Relaxed structures: GeS

In GeS, one S atom in 16 was replaced by P, Se or I. All runs used one cell of 32 atoms, in which the atoms and the lattice relaxed.

P substituting for S in GeS (Pnma), 1 in 16, relaxed in r2SCAN+rVV10:
32
Lattice="-0.0039 7.144 4.4784 -0.0039 -7.144 4.4784 10.4766 0 -0.0104" pbc="T T T"
Ge 4.034 0.893 0.596
Ge 9.175 -2.688 1.685
Ge 9.11 0.893 1.68
S 3.609 -0.901 2.15
S 3.609 2.687 2.15
P 6.773 0.893 2.238
S 6.838 -2.688 2.335
Ge 1.258 -0.879 2.793
Ge 1.258 2.665 2.793
Ge 6.501 -0.857 3.843
Ge 6.501 2.643 3.843
Ge 6.555 -4.458 3.967
Ge 6.555 6.244 3.967
S 1.643 -6.251 4.367
S 1.599 -2.668 4.371
S 1.604 0.893 4.381
S 1.599 4.454 4.371
S 8.909 -4.455 4.561
S 8.832 -0.885 4.586
S 8.832 2.671 4.586
S 8.909 6.241 4.561
Ge 3.966 -2.669 5.022
Ge 3.98 0.893 5.031
Ge 3.966 4.455 5.022
Ge 9.172 -2.67 6.163
Ge 9.168 0.893 6.166
S 3.649 -0.895 6.613
S 3.649 2.681 6.613
S 6.834 -2.67 6.814
S 6.83 0.893 6.863
Ge 1.296 -0.883 7.269
Ge 1.296 2.669 7.269

P substituting for S in GeS (Pnma), 1 in 16, relaxed in rVV10:
32
Lattice="-0.0176 7.4048 4.4402 -0.0176 -7.4048 4.4402 10.7523 0 -0.0422" pbc="T T T"
Ge 4.067 0.926 0.623
Ge 9.336 0.926 1.539
P 6.957 0.926 2.097
S 6.986 -2.788 2.171
S 3.725 -0.927 2.228
S 3.725 2.778 2.228
Ge 1.338 -4.629 2.822
Ge 1.299 -0.906 2.838
Ge 1.299 2.757 2.838
Ge 6.654 -0.904 3.729
Ge 6.654 2.755 3.729
Ge 6.74 -4.629 3.837
S 1.615 -6.479 4.436
S 9.158 -4.611 4.379
S 1.603 -2.764 4.446
S 9.084 -0.919 4.405
S 9.084 2.77 4.405
S 1.603 4.615 4.446
S 9.158 6.462 4.379
S 1.614 0.926 4.465
Ge 4.037 -2.765 5.04
Ge 4.037 4.616 5.04
Ge 4.058 0.926 5.06
Ge 9.381 -2.757 6.025
Ge 9.392 0.926 6.014
Ge 9.381 4.608 6.025
S 6.969 -2.765 6.611
S 3.752 -0.927 6.677
S 6.976 0.926 6.664
S 3.752 2.778 6.677
Ge 1.32 -0.925 7.262
Ge 6.722 -0.924 8.277

Se substituting for S in GeS (Pnma), 1 in 16, relaxed in r2SCAN+rVV10:
32
Lattice="-0.0007 7.2262 4.4487 -0.0007 -7.2262 4.4487 10.6362 0 -0.0017" pbc="T T T"
Ge 3.975 0.903 0.582
Ge 9.359 0.903 1.602
S 3.667 -0.906 2.17
Se 6.875 0.903 2.239
S 3.667 2.712 2.17
S 6.96 -2.716 2.288
Ge 1.328 -4.515 2.794
Ge 1.319 -0.903 2.802
Ge 1.319 2.71 2.802
Ge 6.672 -4.521 3.867
Ge 6.654 -0.97 3.93
Ge 6.654 2.777 3.93
S 1.62 -6.323 4.383
S 1.619 -2.712 4.389
S 1.622 0.903 4.393
S 1.619 4.518 4.389
S 9.034 -4.508 4.48
S 9.013 -0.908 4.516
S 9.013 2.715 4.516
S 9.034 6.315 4.48
Ge 3.972 -2.713 5.023
Ge 3.974 0.903 5.021
Ge 3.972 4.52 5.023
Ge 9.32 -2.716 6.099
Ge 9.307 0.903 6.103
Ge 9.32 4.522 6.099
S 3.681 -0.904 6.611
S 3.681 2.71 6.611
S 6.959 -2.704 6.737
S 6.952 0.903 6.725
Ge 1.327 -0.905 7.243
Ge 6.672 -0.898 8.316

Se substituting for S in GeS (Pnma), 1 in 16, relaxed in rVV10:
32
Lattice="-0.0023 7.4681 4.4368 -0.0023 -7.4681 4.4368 10.8346 0 -0.0056" pbc="T T T"
Ge 4.04 0.934 0.614
Ge 9.54 0.934 1.552
S 7.069 -2.805 2.206
S 3.755 -0.935 2.236
Se 6.984 0.934 2.161
S 3.755 2.802 2.236
Ge 1.354 -4.665 2.82
Ge 1.344 -0.934 2.832
Ge 1.344 2.801 2.832
Ge 6.791 -4.673 3.813
Ge 6.777 -1.005 3.884
Ge 6.777 2.873 3.884
S 1.618 -6.535 4.439
S 9.217 -4.66 4.391
S 1.63 -2.802 4.45
S 9.198 -0.94 4.429
S 9.198 2.807 4.429
S 1.63 4.669 4.45
S 9.217 6.527 4.391
S 1.63 0.934 4.455
Ge 4.046 -2.804 5.049
Ge 4.048 0.934 5.044
Ge 4.046 4.671 5.049
Ge 9.492 -2.807 6.042
Ge 9.477 0.934 6.046
Ge 9.492 4.674 6.042
S 7.067 -2.796 6.642
S 7.057 0.934 6.627
S 3.771 -0.934 6.668
S 3.771 2.801 6.668
Ge 1.352 -0.937 7.257
Ge 6.789 -0.928 8.25

I substituting for S in GeS (Pnma), 1 in 16, relaxed in r2SCAN+rVV10:
32
Lattice="0.0027 7.2132 4.4886 0.0027 -7.2132 4.4886 10.7103 0 0.0066" pbc="T T T"
Ge 3.913 0.902 0.613
Ge 9.904 0.902 1.297
S 3.642 -0.901 2.201
S 3.642 2.705 2.201
S 7.023 -2.72 2.314
I 6.91 0.902 2.277
Ge 1.281 -4.456 2.783
Ge 1.309 -0.894 2.857
Ge 1.309 2.697 2.857
Ge 6.768 -4.529 3.892
Ge 6.724 -1.194 4.196
Ge 6.724 2.998 4.196
S 1.511 -6.312 4.406
S 9.164 -4.462 4.41
S 1.595 -2.7 4.434
S 1.595 4.503 4.434
S 9.164 6.266 4.41
S 1.615 0.902 4.455
S 9.086 -0.93 4.582
S 9.086 2.733 4.582
Ge 3.96 -2.707 5.096
Ge 3.98 0.902 5.101
Ge 3.96 4.51 5.096
Ge 9.426 -2.741 6.147
Ge 9.426 4.544 6.147
Ge 9.349 0.902 6.172
S 3.658 -0.905 6.701
S 6.991 0.902 6.732
S 3.658 2.708 6.701
S 7.025 -2.69 6.802
Ge 1.283 -0.954 7.272
Ge 6.771 -0.881 8.38

I substituting for S in GeS (Pnma), 1 in 16, relaxed in rVV10:
32
Lattice="-0.0114 7.4552 4.4839 -0.0114 -7.4552 4.4839 10.9231 0 -0.0272" pbc="T T T"
Ge 3.978 0.932 0.65
Ge 10.059 0.932 1.239
S 7.136 -2.807 2.208
I 7.005 0.932 2.186
S 3.724 -0.927 2.277
S 3.724 2.79 2.277
Ge 1.335 -4.601 2.79
Ge 1.328 -0.925 2.9
Ge 1.328 2.788 2.9
Ge 6.863 -4.681 3.804
Ge 6.84 -1.235 4.14
Ge 6.84 3.099 4.14
S 9.329 -4.627 4.312
S 9.329 6.491 4.312
S 1.516 -6.523 4.43
S 1.607 -2.794 4.494
S 9.257 -0.97 4.472
S 1.618 0.932 4.536
S 9.257 2.833 4.472
S 1.607 4.657 4.494
Ge 4.034 -2.809 5.13
Ge 4.054 0.932 5.123
Ge 4.034 4.673 5.13
Ge 9.598 -2.834 6.074
Ge 9.507 0.932 6.09
Ge 9.598 4.698 6.074
S 7.079 0.932 6.607
S 7.124 -2.784 6.692
S 3.762 -0.938 6.768
S 3.762 2.802 6.768
Ge 1.323 -0.99 7.273
Ge 6.852 -0.911 8.288
